Relaxed structures from a DFT study of interstitial H in HfO2 (P21/c)

They can include metastable forms, forms that only their symmetry keeps from distorting, and reference structures, such as a clean host or a free molecule. Many lattices were held, and may come from another functional.

A supercell with the defect (1 H, 24 Hf and 48 O atoms, charge -1), relaxed in r2SCAN:
73
Lattice="5.95 -5.1583 -5.2013 5.95 5.1583 -5.2013 9.3195 0 5.1823" pbc="T T T"
Hf 12.814 0.35 -8.802
O 11 1.272 -7.873
O 11.696 -1.321 -7.687
O 8.376 0.85 -6.967
O 13.45 0.688 -6.839
Hf 10.133 -0.209 -6.703
Hf 15.245 -0.245 -6.711
Hf 7.279 -2.809 -6.293
Hf 7.245 2.381 -6.272
O 14.118 -1.793 -6.025
O 8.956 -1.706 -5.997
O 8.95 3.467 -5.997
O 15.876 1.246 -5.324
O 10.771 1.253 -5.306
O 11.291 -1.256 -5.1
O 16.383 -1.253 -5.099
O 6.21 -1.245 -5.081
O 6.18 3.956 -5.075
O 8.224 -3.66 -4.599
O 7.989 1.731 -4.383
O 13.073 1.749 -4.408
Hf 9.733 -2.38 -4.152
Hf 14.807 -2.372 -4.128
Hf 9.716 2.81 -4.124
Hf 14.785 2.789 -4.147
Hf 6.825 0.22 -3.686
Hf 11.927 0.236 -3.719
Hf 17.009 0.227 -3.688
O 8.545 -0.885 -3.433
O 18.683 -0.893 -3.41
O 13.648 -0.849 -3.443
O 8.545 4.291 -3.373
H 6.915 -2.887 -3.096
O 10.355 -3.839 -2.716
O 10.352 1.326 -2.723
O 15.425 1.34 -2.734
O 5.272 1.357 -2.727
O 10.867 -1.332 -2.507
O 15.932 -1.333 -2.505
O 5.668 -1.233 -2.465
O 10.873 3.822 -2.5
O 2.499 0.916 -1.903
O 12.668 -4.297 -1.8
O 7.571 0.838 -1.799
O 12.664 0.859 -1.824
Hf 4.161 -0.188 -1.508
Hf 9.296 -0.229 -1.549
Hf 14.378 -0.218 -1.536
Hf 6.403 -2.792 -1.195
Hf 11.501 -2.797 -1.09
Hf 6.417 2.37 -1.11
Hf 11.504 2.357 -1.099
O 8.127 -1.745 -0.86
O 13.219 -1.717 -0.819
O 13.213 3.451 -0.837
O 15.042 -3.865 -0.107
O 9.933 1.237 -0.129
O 4.889 1.26 -0.138
O 15.01 1.257 -0.134
O 10.412 -1.262 0.08
O 5.319 -1.242 0.106
O 12.233 -3.445 0.789
O 7.142 1.725 0.812
O 12.251 1.707 0.752
Hf 13.979 -2.37 1.096
Hf 13.959 2.831 1.068
Hf 5.978 0.211 1.503
Hf 11.068 0.215 1.471
O 12.748 -0.882 1.763
O 7.701 -0.845 1.77
O 9.489 1.323 2.476
O 9.99 -1.322 2.696
Hf 8.443 -0.204 3.679

A supercell with the defect (1 H, 48 Hf and 96 O atoms, charge -1), relaxed in r2SCAN:
145
Lattice="-4.2297 10.3166 -5.1886 -4.2297 -10.3166 -5.1886 -6.8102 0 10.3962" pbc="T T T"
Hf -7.54 0.352 -8.777
H -7.483 2.265 -8.263
O -8.66 -1.341 -7.659
O -6.846 -4.327 -6.958
O -6.908 0.678 -6.807
Hf -10.22 -0.225 -6.678
Hf -7.994 2.362 -6.372
Hf -7.999 -2.793 -6.268
O -6.238 -1.805 -6.004
O -6.266 3.409 -6.037
O -4.447 -9.024 -5.272
O -4.473 -3.926 -5.284
O -9.574 1.249 -5.284
O -4.472 1.243 -5.293
O -4.475 6.413 -5.299
O -9.073 -1.258 -5.065
O -7.281 -3.423 -4.355
O -7.276 1.749 -4.375
O -7.257 6.879 -4.379
Hf -5.513 -7.531 -4.069
Hf -10.641 -2.371 -4.101
Hf -5.551 -2.372 -4.095
Hf -5.563 2.783 -4.118
Hf -5.529 7.98 -4.097
Hf -3.348 -4.95 -3.664
Hf -8.436 -4.944 -3.667
Hf -8.423 0.235 -3.692
Hf -3.336 0.216 -3.659
Hf -8.426 5.374 -3.681
Hf -3.347 5.369 -3.67
O -6.737 -6.01 -3.407
O -11.805 -0.867 -3.405
O -6.7 -0.843 -3.417
O -6.702 4.312 -3.418
O -5.122 -9.054 -2.656
O -10.017 -3.825 -2.691
O -4.908 -3.805 -2.688
O -9.99 1.332 -2.704
O -4.9 1.332 -2.699
O -4.904 6.484 -2.704
O -4.499 -6.398 -2.459
O -9.508 -1.321 -2.47
O -4.403 -1.317 -2.472
O -9.498 3.828 -2.485
O -4.41 3.826 -2.481
O -12.751 0.887 -1.862
O -7.726 -4.29 -1.773
O -2.601 -4.306 -1.781
O -7.687 0.86 -1.788
O -2.594 0.863 -1.769
O -7.702 6.002 -1.778
Hf -6.009 -5.355 -1.493
Hf -11.069 -0.205 -1.511
Hf -5.973 -0.21 -1.512
Hf -5.972 4.945 -1.517
Hf -8.879 -2.781 -1.066
Hf -3.762 -2.79 -1.069
Hf -8.848 2.365 -1.084
Hf -3.761 2.37 -1.061
Hf -8.867 7.513 -1.071
O -7.155 -6.886 -0.816
O -12.243 -1.701 -0.783
O -7.15 -1.716 -0.809
O -2.048 -1.712 -0.807
O -7.135 3.437 -0.809
O -2.038 3.429 -0.79
O -7.157 8.562 -0.795
O -10.436 -3.904 -0.091
O -5.34 -3.893 -0.1
O -10.376 1.249 -0.119
O -5.338 1.253 -0.106
O -10.436 6.403 -0.098
O -5.34 6.404 -0.107
O -9.94 -6.405 0.12
O -4.851 -6.398 0.106
O -9.942 -1.247 0.132
O -4.848 -1.246 0.116
O -9.923 3.907 0.114
O -4.843 3.91 0.113
O -12.996 1.521 0.623
O -8.128 -8.588 0.802
O -13.223 -3.429 0.841
O -8.131 -3.429 0.822
O -8.118 1.726 0.823
O -3.04 1.727 0.829
O -8.135 6.872 0.826
Hf -6.393 -7.527 1.069
Hf -6.41 -2.361 1.084
Hf -11.514 -2.345 1.113
Hf -11.485 2.785 1.063
Hf -6.407 2.798 1.087
Hf -9.296 -4.94 1.527
Hf -9.294 0.221 1.527
Hf -4.2 0.216 1.528
Hf -9.299 5.373 1.532
O -7.571 -6.01 1.779
O -12.668 -0.858 1.843
O -7.58 -0.853 1.791
O -2.521 -0.89 1.802
O -12.664 4.28 1.787
O -7.58 4.305 1.796
O -10.864 -3.829 2.509
O -5.768 -3.832 2.486
O -10.867 1.327 2.505
O -5.784 1.333 2.489
O -10.863 6.492 2.501
O -10.359 -6.487 2.715
O -10.347 -1.336 2.728
O -5.292 -1.339 2.712
O -10.354 3.83 2.719
O -5.284 3.833 2.712
O -10.357 8.994 2.725
O -8.552 -4.295 3.412
O -3.525 0.81 3.443
O -8.56 0.859 3.42
O -8.566 6.026 3.428
Hf -11.926 -5.385 3.703
Hf -6.83 -5.37 3.67
Hf -11.926 -0.246 3.718
Hf -6.842 -0.218 3.682
Hf -11.922 4.939 3.685
Hf -6.846 4.95 3.688
Hf -9.695 -7.97 4.112
Hf -9.724 -2.803 4.132
Hf -9.73 2.363 4.127
Hf -4.639 2.361 4.113
Hf -9.73 7.541 4.142
O -8.002 -6.856 4.38
O -8.011 -1.72 4.397
O -8.01 3.438 4.395
O -6.209 1.249 5.091
O -10.761 -6.415 5.325
O -10.785 -1.255 5.332
O -5.709 -1.258 5.305
O -10.796 3.911 5.313
O -10.797 9.111 5.334
O -8.986 -3.438 6.023
O -8.985 1.724 6.021
Hf -7.272 -2.361 6.288
Hf -7.269 2.797 6.285
Hf -5.057 0.219 6.695
O -8.426 -0.854 7.005
O -8.435 4.299 6.994
O -6.626 1.328 7.695
Hf -7.679 -0.204 8.905

A supercell with the defect (1 H, 24 Hf and 48 O atoms, charge -1), relaxed in HSE06:
73
Lattice="5.9533 -5.1465 -5.1997 5.9533 5.1465 -5.1997 9.3196 0 5.1751" pbc="T T T"
Hf 12.821 0.349 -8.801
O 11.012 1.26 -7.864
O 11.699 -1.317 -7.679
O 8.39 0.855 -6.972
O 13.475 0.711 -6.862
Hf 10.14 -0.211 -6.698
Hf 15.256 -0.244 -6.713
Hf 7.289 -2.802 -6.284
Hf 7.255 2.374 -6.266
O 14.116 -1.769 -6.008
O 8.956 -1.694 -5.976
O 8.952 3.468 -5.981
O 15.896 1.244 -5.325
O 10.788 1.252 -5.304
O 11.292 -1.255 -5.094
O 16.385 -1.253 -5.095
O 6.212 -1.24 -5.076
O 6.179 3.943 -5.071
O 8.232 -3.655 -4.595
O 8.004 1.715 -4.393
O 13.09 1.729 -4.424
Hf 14.792 2.78 -4.15
Hf 4.675 -2.368 -4.079
Hf 9.739 -2.376 -4.148
Hf 14.816 -2.368 -4.127
Hf 9.722 2.803 -4.122
Hf 6.835 0.22 -3.68
Hf 11.937 0.235 -3.714
Hf 17.022 0.225 -3.687
O 8.547 -0.893 -3.417
O 13.646 -0.863 -3.426
O 18.685 -0.906 -3.395
O 8.547 4.271 -3.362
H 6.884 -2.873 -3.133
O 10.373 -3.832 -2.716
O 10.368 1.321 -2.722
O 15.441 1.333 -2.738
O 5.287 1.352 -2.724
O 10.867 -1.328 -2.501
O 15.932 -1.33 -2.503
O 5.671 -1.228 -2.457
O 10.873 3.814 -2.496
O 2.512 0.924 -1.905
O 12.686 -4.275 -1.815
O 7.588 0.852 -1.811
O 12.681 0.871 -1.836
Hf 4.164 -0.188 -1.505
Hf 9.302 -0.229 -1.548
Hf 14.385 -0.218 -1.538
Hf 6.407 -2.787 -1.194
Hf 11.514 -2.791 -1.085
Hf 6.424 2.364 -1.105
Hf 11.513 2.351 -1.095
O 8.123 -1.728 -0.848
O 13.221 -1.701 -0.802
O 13.21 3.456 -0.822
O 15.056 -3.858 -0.113
O 9.948 1.236 -0.13
O 4.9 1.259 -0.135
O 15.025 1.256 -0.137
O 10.411 -1.261 0.082
O 5.316 -1.241 0.11
O 12.267 1.688 0.74
O 12.252 -3.451 0.777
O 7.158 1.705 0.797
Hf 13.964 2.822 1.065
Hf 5.985 0.21 1.505
Hf 11.078 0.211 1.473
O 7.697 -0.86 1.783
O 12.75 -0.894 1.778
O 9.504 1.316 2.472
O 9.989 -1.32 2.694
Hf 8.446 -0.207 3.673

A supercell with the defect (1 H, 24 Hf and 48 O atoms, charge -1), relaxed in PBEsol:
73
Lattice="5.9388 -5.1564 -5.1834 5.9388 5.1564 -5.1834 9.2859 0 5.1461" pbc="T T T"
Hf 12.772 0.348 -8.779
O 10.962 1.269 -7.824
O 11.685 -1.318 -7.666
O 8.354 0.826 -6.92
O 13.431 0.717 -6.838
Hf 10.118 -0.221 -6.673
Hf 15.218 -0.241 -6.701
Hf 7.261 -2.815 -6.266
Hf 7.229 2.37 -6.247
O 14.087 -1.786 -6.019
O 8.95 -1.729 -5.989
O 8.942 3.445 -5.989
O 15.838 1.247 -5.307
O 10.746 1.25 -5.278
O 11.274 -1.255 -5.09
O 6.218 -1.244 -5.07
O 16.352 -1.249 -5.1
O 6.18 3.951 -5.064
O 8.203 -3.644 -4.563
O 7.969 1.742 -4.355
O 13.04 1.755 -4.395
Hf 4.685 -2.37 -4.06
Hf 9.719 -2.376 -4.137
Hf 14.783 -2.364 -4.123
Hf 9.699 2.813 -4.11
Hf 14.758 2.791 -4.145
Hf 6.809 0.227 -3.669
Hf 11.897 0.239 -3.705
Hf 16.967 0.233 -3.687
O 8.527 -0.881 -3.431
O 18.645 -0.88 -3.423
O 13.623 -0.837 -3.447
O 8.53 4.303 -3.379
H 6.822 -2.872 -3.16
O 10.335 -3.835 -2.703
O 10.325 1.327 -2.709
O 15.382 1.339 -2.728
O 5.257 1.361 -2.703
O 10.848 -1.333 -2.509
O 15.9 -1.337 -2.517
O 5.673 -1.223 -2.453
O 10.851 3.82 -2.505
O 2.487 0.892 -1.873
O 12.635 -4.313 -1.792
O 7.556 0.833 -1.785
O 12.629 0.844 -1.81
Hf 4.158 -0.195 -1.499
Hf 9.28 -0.237 -1.547
Hf 14.35 -0.226 -1.541
Hf 6.372 -2.794 -1.187
Hf 11.477 -2.801 -1.09
Hf 6.4 2.365 -1.106
Hf 11.469 2.352 -1.102
O 8.109 -1.754 -0.873
O 13.187 3.432 -0.858
O 13.201 -1.735 -0.835
O 14.994 -3.876 -0.119
O 9.902 1.236 -0.13
O 4.876 1.255 -0.128
O 14.963 1.251 -0.136
O 10.391 -1.261 0.062
O 5.312 -1.244 0.097
O 12.202 -3.43 0.791
O 7.122 1.739 0.814
O 12.21 1.722 0.755
Hf 13.925 2.832 1.05
Hf 5.96 0.216 1.493
Hf 11.038 0.215 1.455
O 12.732 -0.867 1.73
O 7.686 -0.835 1.742
O 9.459 1.322 2.461
O 9.969 -1.328 2.662
Hf 8.425 -0.214 3.649
